SnMo2Se8 (P-3m1)

SnMo2Se8 was built from HfMo2O8 (P-3m1) by replacing O by Se, then replacing Hf by Sn.

Our DFT code relaxed the cell in r2SCAN+D3(BJ), with our DFT code's soft PAW datasets, plane waves to 500 eV, Gaussian smearing of 0.1 eV. That geometry also served for the hybrid HSE06+D3(BJ) (our DFT code). A copy was also relaxed with rVV10 (our DFT code).

Computing times, on virtual CPUs of a shared AMD EPYC server
Method | k-points | One run
r2SCAN+D3(BJ) (our DFT code) | 5×5×5 | 55 s on 1 CPU
r2SCAN+D3(BJ) (VASP) | 5×5×5 | not given
rVV10 (our DFT code) | 5×5×5 | 45 s on 1 CPU
OFR2 (VASP) | 5×5×5 | not given
TPSS (VASP) | 5×5×5 | not given
HSE06+D3(BJ) (our DFT code) | 5×5×5 | 53 s on 8 CPUs
HSE03+SOC (our DFT code) | 5×5×5 | 4.5 min on 16 CPUs
One run is the wall time to compute the 11-atom cell from scratch, at fixed geometry with those k-points, plus any analysis of its bands, orbitals and charges, which differs between methods.

A machine-learned potential finds that this structure, once disturbed, distorts and gains at least 179 meV per atom. HSE06+D3(BJ) tends to make a metal's bands too wide and its moments too large, so a GGA is often nearer to measurement. The density of states is a broadened average over interpolated bands, and can be 20% or more from the value at the Fermi level itself.

data_SnMo2Se8
_symmetry_space_group_name_H-M 'P-3m1'
_symmetry_Int_Tables_number 164
_cell_length_a 7.992
_cell_length_b 7.992
_cell_length_c 5.612
_cell_angle_alpha 90
_cell_angle_beta 90
_cell_angle_gamma 120
loop_
_atom_site_label
_atom_site_fract_x
_atom_site_fract_y
_atom_site_fract_z
Se1 0.6667 0.3333 0.1994
Se2 0.1683 0.3366 0.3105
Mo1 0.3333 0.6667 0.3965
Sn1 0 0 0

At 0 K, rVV10 finds it unstable, with imaginary vibration at the zone centre (down to 35i cm⁻¹).

Formation energy (eV/atom): r2SCAN+D3(BJ) gives −0.010, rVV10 gives −0.003
Volume per atom (Å³): r2SCAN+D3(BJ) gives 28.22, rVV10 gives 29.70
Bulk modulus (GPa): rVV10 gives 31
Density of states within 0.4 eV of E_F (states/eV per atom): r2SCAN+D3(BJ) gives 0.53, HSE06+D3(BJ) gives 0.45, rVV10 gives 0.54
Shear modulus (GPa): rVV10 gives 5
Highest phonon at Γ (cm⁻¹): rVV10 gives 314

It has no band gap in r2SCAN+D3(BJ), and the states at the Fermi level are mainly Se p. It has none in HSE06+D3(BJ) or HSE03+SOC either.